Relaxed structures: B12PbSn

In B12PbSn at 6 GPa, every B atom was replaced by Al or Ga. Each began in the structure of B12PbSn, and the atoms and the lattice relaxed at 6 GPa within its symmetry.

Al12PbSn (P4/mmm), at 6 GPa, relaxed in PBE (GPAW):
{"group": "P4/mmm", "cell": {"a": 5.905, "c": 11.811}, "sites": [["Al", "2h", 0.5, 0.5, 0.0982], ["Al", "2h", 0.5, 0.5, 0.4018], ["Al", "8t", 0.1965, 0.5, 0.2499], ["Pb", "1b", 0, 0, 0.5], ["Sn", "1a", 0, 0, 0]]}

Ga12PbSn (P4/mmm), at 6 GPa, relaxed in PBE (GPAW):
{"group": "P4/mmm", "cell": {"a": 5.791, "c": 11.582}, "sites": [["Ga", "2h", 0.5, 0.5, 0.0965], ["Ga", "2h", 0.5, 0.5, 0.4035], ["Ga", "8t", 0.193, 0.5, 0.2499], ["Pb", "1b", 0, 0, 0.5], ["Sn", "1a", 0, 0, 0]]}
